Relaxed structures: LaSi2TaO8

In LaSi2TaO8, every La atom was replaced by Sc, Y or Lu. Each began in the structure of LaSi2TaO8, and the atoms and the lattice relaxed within its symmetry.

LaSi2TaO8 (I-4), relaxed in r2SCAN:
{"group": "I-4", "cell": {"a": 4.795, "c": 11.105}, "sites": [["La", "2b", 0, 0, 0.5], ["O", "8g", 0.1242, 0.7471, 0.0847], ["O", "8g", 0.1732, 0.2354, 0.6899], ["Si", "2a", 0, 0, 0], ["Si", "2d", 0, 0.5, 0.75], ["Ta", "2c", 0, 0.5, 0.25]]}

LaSi2TaO8 (I-4), relaxed in PBEsol:
{"group": "I-4", "cell": {"a": 4.794, "c": 11.011}, "sites": [["La", "2b", 0, 0, 0.5], ["O", "8g", 0.1266, 0.7461, 0.0856], ["O", "8g", 0.1737, 0.2348, 0.6885], ["Si", "2a", 0, 0, 0], ["Si", "2d", 0, 0.5, 0.75], ["Ta", "2c", 0, 0.5, 0.25]]}

LaSi2TaO8 (I-4), relaxed in r2SCAN+rVV10:
{"group": "I-4", "cell": {"a": 4.788, "c": 11.056}, "sites": [["La", "2b", 0, 0, 0.5], ["O", "8g", 0.1241, 0.7469, 0.0851], ["O", "8g", 0.1727, 0.2353, 0.6894], ["Si", "2a", 0, 0, 0], ["Si", "2d", 0, 0.5, 0.75], ["Ta", "2c", 0, 0.5, 0.25]]}

ScSi2TaO8 (I-4), relaxed in r2SCAN:
{"group": "I-4", "cell": {"a": 4.662, "c": 10.356}, "sites": [["O", "8g", 0.156, 0.7391, 0.0815], ["O", "8g", 0.1703, 0.2349, 0.6773], ["Sc", "2b", 0, 0, 0.5], ["Si", "2a", 0, 0, 0], ["Si", "2d", 0, 0.5, 0.75], ["Ta", "2c", 0, 0.5, 0.25]]}

ScSi2TaO8 (I-4), relaxed in PBEsol:
{"group": "I-4", "cell": {"a": 4.662, "c": 10.299}, "sites": [["O", "8g", 0.1582, 0.7384, 0.0824], ["O", "8g", 0.1715, 0.2344, 0.676], ["Sc", "2b", 0, 0, 0.5], ["Si", "2a", 0, 0, 0], ["Si", "2d", 0, 0.5, 0.75], ["Ta", "2c", 0, 0.5, 0.25]]}

ScSi2TaO8 (I-4), relaxed in r2SCAN+rVV10:
{"group": "I-4", "cell": {"a": 4.656, "c": 10.317}, "sites": [["O", "8g", 0.1561, 0.7389, 0.0818], ["O", "8g", 0.1701, 0.2348, 0.6768], ["Sc", "2b", 0, 0, 0.5], ["Si", "2a", 0, 0, 0], ["Si", "2d", 0, 0.5, 0.75], ["Ta", "2c", 0, 0.5, 0.25]]}

YSi2TaO8 (I-4), relaxed in r2SCAN:
{"group": "I-4", "cell": {"a": 4.733, "c": 10.646}, "sites": [["O", "8g", 0.1406, 0.7435, 0.0837], ["O", "8g", 0.1706, 0.2357, 0.6823], ["Si", "2a", 0, 0, 0], ["Si", "2d", 0, 0.5, 0.75], ["Ta", "2c", 0, 0.5, 0.25], ["Y", "2b", 0, 0, 0.5]]}

YSi2TaO8 (I-4), relaxed in r2SCAN+rVV10:
{"group": "I-4", "cell": {"a": 4.726, "c": 10.606}, "sites": [["O", "8g", 0.1407, 0.7433, 0.084], ["O", "8g", 0.1703, 0.2357, 0.6818], ["Si", "2a", 0, 0, 0], ["Si", "2d", 0, 0.5, 0.75], ["Ta", "2c", 0, 0.5, 0.25], ["Y", "2b", 0, 0, 0.5]]}

LuSi2TaO8 (I-4), relaxed in r2SCAN:
{"group": "I-4", "cell": {"a": 4.712, "c": 10.545}, "sites": [["Lu", "2b", 0, 0, 0.5], ["O", "8g", 0.1454, 0.7422, 0.0831], ["O", "8g", 0.1701, 0.2354, 0.6805], ["Si", "2a", 0, 0, 0], ["Si", "2d", 0, 0.5, 0.75], ["Ta", "2c", 0, 0.5, 0.25]]}

LuSi2TaO8 (I-4), relaxed in PBEsol:
{"group": "I-4", "cell": {"a": 4.712, "c": 10.494}, "sites": [["Lu", "2b", 0, 0, 0.5], ["O", "8g", 0.1474, 0.7416, 0.0839], ["O", "8g", 0.1713, 0.2348, 0.6795], ["Si", "2a", 0, 0, 0], ["Si", "2d", 0, 0.5, 0.75], ["Ta", "2c", 0, 0.5, 0.25]]}

LuSi2TaO8 (I-4), relaxed in r2SCAN+rVV10:
{"group": "I-4", "cell": {"a": 4.704, "c": 10.504}, "sites": [["Lu", "2b", 0, 0, 0.5], ["O", "8g", 0.1456, 0.742, 0.0834], ["O", "8g", 0.1698, 0.2353, 0.68], ["Si", "2a", 0, 0, 0], ["Si", "2d", 0, 0.5, 0.75], ["Ta", "2c", 0, 0.5, 0.25]]}

LuSi2TaO8 (I-4), held on the lattice of LaSi2TaO8, relaxed in r2SCAN:
{"group": "I-4", "cell": {"a": 4.795, "c": 11.106}, "sites": [["Lu", "2b", 0, 0, 0.5], ["O", "8g", 0.148, 0.7447, 0.0797], ["O", "8g", 0.1755, 0.2346, 0.6862], ["Si", "2a", 0, 0, 0], ["Si", "2d", 0, 0.5, 0.75], ["Ta", "2c", 0, 0.5, 0.25]]}

LuSi2TaO8 (I-4), held on the lattice of LaSi2TaO8, relaxed in PBEsol:
{"group": "I-4", "cell": {"a": 4.794, "c": 11.011}, "sites": [["Lu", "2b", 0, 0, 0.5], ["O", "8g", 0.149, 0.7433, 0.0808], ["O", "8g", 0.1755, 0.2337, 0.6848], ["Si", "2a", 0, 0, 0], ["Si", "2d", 0, 0.5, 0.75], ["Ta", "2c", 0, 0.5, 0.25]]}

LuSi2TaO8 (I-4), held on the lattice of LaSi2TaO8, relaxed in r2SCAN+rVV10:
{"group": "I-4", "cell": {"a": 4.788, "c": 11.056}, "sites": [["Lu", "2b", 0, 0, 0.5], ["O", "8g", 0.1477, 0.7442, 0.0802], ["O", "8g", 0.1747, 0.2344, 0.6855], ["Si", "2a", 0, 0, 0], ["Si", "2d", 0, 0.5, 0.75], ["Ta", "2c", 0, 0.5, 0.25]]}
